Relaxed structures: FeGaAl

Hydrostatic pressure was applied to FeGaAl. The atoms and the lattice relaxed at each pressure.

FeGaAl (I4mm), relaxed in WC (GPAW):
{"group": "I4mm", "cell": {"a": 3.028, "c": 8.329}, "sites": [["Al", "2a", 0, 0, 0.3465], ["Fe", "2a", 0, 0, 0.0004], ["Ga", "2a", 0, 0, 0.6585]]}

FeGaAl (I4mm), relaxed in OFR2 (VASP):
{"group": "I4mm", "cell": {"a": 3.007, "c": 8.22}, "sites": [["Al", "2a", 0, 0, 0.3455], ["Fe", "2a", 0, 0, 0.0007], ["Ga", "2a", 0, 0, 0.6591]]}

FeGaAl (I4mm), relaxed in r2SCAN+rVV10 (VASP):
{"group": "I4mm", "cell": {"a": 3.005, "c": 8.241}, "sites": [["Al", "2a", 0, 0, 0.3458], ["Fe", "2a", 0, 0, 0.0005], ["Ga", "2a", 0, 0, 0.659]]}

FeGaAl (I4mm), relaxed in PBE0 (VASP):
{"group": "I4mm", "cell": {"a": 2.996, "c": 8.301}, "sites": [["Al", "2a", 0, 0, 0.3486], ["Fe", "2a", 0, 0, 0.9988], ["Ga", "2a", 0, 0, 0.6579]]}

FeGaAl (I4mm), at 2 GPa, relaxed in HSE06 (VASP):
{"group": "I4mm", "cell": {"a": 2.99, "c": 8.266}, "sites": [["Al", "2a", 0, 0, 0.3483], ["Fe", "2a", 0, 0, 0.9989], ["Ga", "2a", 0, 0, 0.6581]]}

FeGaAl (I4mm), at 2 GPa, relaxed in PBEsol (VASP):
{"group": "I4mm", "cell": {"a": 3.001, "c": 8.219}, "sites": [["Al", "2a", 0, 0, 0.3455], ["Fe", "2a", 0, 0, 0.0009], ["Ga", "2a", 0, 0, 0.6589]]}

FeGaAl (I4mm), at 2 GPa, relaxed in r2SCAN (VASP):
{"group": "I4mm", "cell": {"a": 3.0, "c": 8.227}, "sites": [["Al", "2a", 0, 0, 0.3458], ["Fe", "2a", 0, 0, 0.0004], ["Ga", "2a", 0, 0, 0.6591]]}

FeGaAl (I4mm), at 2 GPa, relaxed in WC (GPAW):
{"group": "I4mm", "cell": {"a": 3.017, "c": 8.29}, "sites": [["Al", "2a", 0, 0, 0.3463], ["Fe", "2a", 0, 0, 0.0003], ["Ga", "2a", 0, 0, 0.6587]]}

FeGaAl (I4mm), at 2 GPa, relaxed in OFR2 (VASP):
{"group": "I4mm", "cell": {"a": 2.996, "c": 8.183}, "sites": [["Al", "2a", 0, 0, 0.3453], ["Fe", "2a", 0, 0, 0.0007], ["Ga", "2a", 0, 0, 0.6594]]}

FeGaAl (I4mm), at 2 GPa, relaxed in r2SCAN+rVV10 (VASP):
{"group": "I4mm", "cell": {"a": 2.995, "c": 8.205}, "sites": [["Al", "2a", 0, 0, 0.3456], ["Fe", "2a", 0, 0, 0.0005], ["Ga", "2a", 0, 0, 0.6592]]}

FeGaAl (I4mm), at 2 GPa, relaxed in PBE0 (VASP):
{"group": "I4mm", "cell": {"a": 2.985, "c": 8.265}, "sites": [["Al", "2a", 0, 0, 0.3484], ["Fe", "2a", 0, 0, 0.9988], ["Ga", "2a", 0, 0, 0.6581]]}

FeGaAl (I4mm), at 4 GPa, relaxed in HSE06 (VASP):
{"group": "I4mm", "cell": {"a": 2.98, "c": 8.231}, "sites": [["Al", "2a", 0, 0, 0.3481], ["Fe", "2a", 0, 0, 0.9989], ["Ga", "2a", 0, 0, 0.6583]]}

FeGaAl (I4mm), at 4 GPa, relaxed in PBEsol (VASP):
{"group": "I4mm", "cell": {"a": 2.99, "c": 8.183}, "sites": [["Al", "2a", 0, 0, 0.3453], ["Fe", "2a", 0, 0, 0.0008], ["Ga", "2a", 0, 0, 0.6592]]}

FeGaAl (I4mm), at 4 GPa, relaxed in r2SCAN (VASP):
{"group": "I4mm", "cell": {"a": 2.989, "c": 8.193}, "sites": [["Al", "2a", 0, 0, 0.3456], ["Fe", "2a", 0, 0, 0.0004], ["Ga", "2a", 0, 0, 0.6593]]}

FeGaAl (I4mm), at 4 GPa, relaxed in WC (GPAW):
{"group": "I4mm", "cell": {"a": 3.006, "c": 8.254}, "sites": [["Al", "2a", 0, 0, 0.3461], ["Fe", "2a", 0, 0, 0.0003], ["Ga", "2a", 0, 0, 0.6589]]}

FeGaAl (I4mm), at 4 GPa, relaxed in OFR2 (VASP):
{"group": "I4mm", "cell": {"a": 2.986, "c": 8.15}, "sites": [["Al", "2a", 0, 0, 0.3451], ["Fe", "2a", 0, 0, 0.0006], ["Ga", "2a", 0, 0, 0.6595]]}

FeGaAl (I4mm), at 4 GPa, relaxed in r2SCAN+rVV10 (VASP):
{"group": "I4mm", "cell": {"a": 2.984, "c": 8.172}, "sites": [["Al", "2a", 0, 0, 0.3454], ["Fe", "2a", 0, 0, 0.0004], ["Ga", "2a", 0, 0, 0.6594]]}

FeGaAl (I4mm), at 4 GPa, relaxed in PBE0 (VASP):
{"group": "I4mm", "cell": {"a": 2.975, "c": 8.23}, "sites": [["Al", "2a", 0, 0, 0.3481], ["Fe", "2a", 0, 0, 0.9989], ["Ga", "2a", 0, 0, 0.6583]]}

FeGaAl (I4mm), at 6 GPa, relaxed in HSE06 (VASP):
{"group": "I4mm", "cell": {"a": 2.969, "c": 8.198}, "sites": [["Al", "2a", 0, 0, 0.3479], ["Fe", "2a", 0, 0, 0.9989], ["Ga", "2a", 0, 0, 0.6585]]}

FeGaAl (I4mm), at 6 GPa, relaxed in PBEsol (VASP):
{"group": "I4mm", "cell": {"a": 2.98, "c": 8.15}, "sites": [["Al", "2a", 0, 0, 0.3451], ["Fe", "2a", 0, 0, 0.0008], ["Ga", "2a", 0, 0, 0.6594]]}

FeGaAl (I4mm), at 6 GPa, relaxed in r2SCAN (VASP):
{"group": "I4mm", "cell": {"a": 2.979, "c": 8.161}, "sites": [["Al", "2a", 0, 0, 0.3455], ["Fe", "2a", 0, 0, 0.0003], ["Ga", "2a", 0, 0, 0.6595]]}

FeGaAl (I4mm), at 6 GPa, relaxed in WC (GPAW):
{"group": "I4mm", "cell": {"a": 2.995, "c": 8.219}, "sites": [["Al", "2a", 0, 0, 0.3459], ["Fe", "2a", 0, 0, 0.0002], ["Ga", "2a", 0, 0, 0.6592]]}

FeGaAl (I4mm), at 6 GPa, relaxed in OFR2 (VASP):
{"group": "I4mm", "cell": {"a": 2.975, "c": 8.12}, "sites": [["Al", "2a", 0, 0, 0.345], ["Fe", "2a", 0, 0, 0.0006], ["Ga", "2a", 0, 0, 0.6597]]}

FeGaAl (I4mm), at 6 GPa, relaxed in r2SCAN+rVV10 (VASP):
{"group": "I4mm", "cell": {"a": 2.974, "c": 8.141}, "sites": [["Al", "2a", 0, 0, 0.3453], ["Fe", "2a", 0, 0, 0.0004], ["Ga", "2a", 0, 0, 0.6596]]}

FeGaAl (I4mm), at 6 GPa, relaxed in PBE0 (VASP):
{"group": "I4mm", "cell": {"a": 2.965, "c": 8.197}, "sites": [["Al", "2a", 0, 0, 0.3479], ["Fe", "2a", 0, 0, 0.9989], ["Ga", "2a", 0, 0, 0.6585]]}

FeGaAl (I4mm), at 8 GPa, relaxed in HSE06 (VASP):
{"group": "I4mm", "cell": {"a": 2.96, "c": 8.167}, "sites": [["Al", "2a", 0, 0, 0.3477], ["Fe", "2a", 0, 0, 0.9989], ["Ga", "2a", 0, 0, 0.6587]]}

FeGaAl (I4mm), at 8 GPa, relaxed in PBEsol (VASP):
{"group": "I4mm", "cell": {"a": 2.97, "c": 8.119}, "sites": [["Al", "2a", 0, 0, 0.345], ["Fe", "2a", 0, 0, 0.0007], ["Ga", "2a", 0, 0, 0.6596]]}

FeGaAl (I4mm), at 8 GPa, relaxed in r2SCAN (VASP):
{"group": "I4mm", "cell": {"a": 2.969, "c": 8.131}, "sites": [["Al", "2a", 0, 0, 0.3453], ["Fe", "2a", 0, 0, 0.0003], ["Ga", "2a", 0, 0, 0.6597]]}

FeGaAl (I4mm), at 8 GPa, relaxed in WC (GPAW):
{"group": "I4mm", "cell": {"a": 2.985, "c": 8.188}, "sites": [["Al", "2a", 0, 0, 0.3457], ["Fe", "2a", 0, 0, 0.0002], ["Ga", "2a", 0, 0, 0.6594]]}

FeGaAl (I4mm), at 8 GPa, relaxed in OFR2 (VASP):
{"group": "I4mm", "cell": {"a": 2.965, "c": 8.09}, "sites": [["Al", "2a", 0, 0, 0.3448], ["Fe", "2a", 0, 0, 0.0006], ["Ga", "2a", 0, 0, 0.6599]]}

FeGaAl (I4mm), at 8 GPa, relaxed in r2SCAN+rVV10 (VASP):
{"group": "I4mm", "cell": {"a": 2.964, "c": 8.113}, "sites": [["Al", "2a", 0, 0, 0.3452], ["Fe", "2a", 0, 0, 0.0003], ["Ga", "2a", 0, 0, 0.6598]]}

FeGaAl (I4mm), at 8 GPa, relaxed in PBE0 (VASP):
{"group": "I4mm", "cell": {"a": 2.956, "c": 8.166}, "sites": [["Al", "2a", 0, 0, 0.3478], ["Fe", "2a", 0, 0, 0.9989], ["Ga", "2a", 0, 0, 0.6587]]}
